Pt5SSe6Te3 (P3m1)

The starting structure is that of PtSe2 (P-3m1), with 3/10 of the Se replaced by Te and 1/10 of the Se replaced by S in one ordered arrangement.

How was it computed?
We optimised the atoms and lattice with plane-wave r2SCAN+D3(BJ) in VASP, keeping the symmetry. For comparison we relaxed it with rev-vdW-DF2 (VASP).

Computing times, on virtual CPUs of a shared Intel Xeon server
Method | k-points | One run
r2SCAN+D3(BJ) (VASP) | 9×9×1 | not given
r2SCAN+D3(BJ) (GPAW) | 9×9×1 | 9.2 min on 8 CPUs
rev-vdW-DF2 (VASP) | 9×9×1 | not given
r2SCAN+rVV10 (VASP) | 9×9×1 | not given
One run is the wall time to compute the 15-atom cell from scratch, at fixed geometry with those k-points, plus any analysis of its bands, orbitals and charges, which differs between methods.

The formation energy's elemental references include the S8 molecule. The density of states is a broadened average over interpolated bands, and can be 20% or more from the value at the Fermi level itself. The k-mesh alone can make changes of about 3% in the density of states, so its trend here is hardly resolved.

Where are the atoms?
The crystal is trigonal (P3m1). Its primitive cell in POSCAR format:
Pt5SSe6Te3
1.0
-1.904 3.2979 0
-1.904 -3.2979 0
0 0 26.0996
S Se Te Pt
1 6 3 5
Direct
0.3333 0.6667 0.4371
0.6667 0.3333 0.1564
0.3333 0.6667 0.0631
0.6667 0.3333 0.3469
0.3333 0.6667 0.2527
0.6667 0.3333 0.5251
0.6667 0.3333 0.9666
0.6667 0.3333 0.7544
0.3333 0.6667 0.63
0.3333 0.6667 0.8678
0 0 0.0147
0 0 0.2046
0 0 0.3942
0 0 0.5749
0 0 0.8115

What does the calculation predict?
Property | Method and value
Formation energy (eV/atom) | r2SCAN+D3(BJ) gives −0.406, rev-vdW-DF2 gives −0.352
Volume per atom (Å³) | r2SCAN+D3(BJ) gives 21.85, rev-vdW-DF2 gives 21.51
Density of states within 0.4 eV of E_F (states/eV per atom) | r2SCAN+D3(BJ) gives 0.32, rev-vdW-DF2 gives 0.36

It has no band gap in r2SCAN+D3(BJ), and the states at the Fermi level are mainly Pt d and Se p.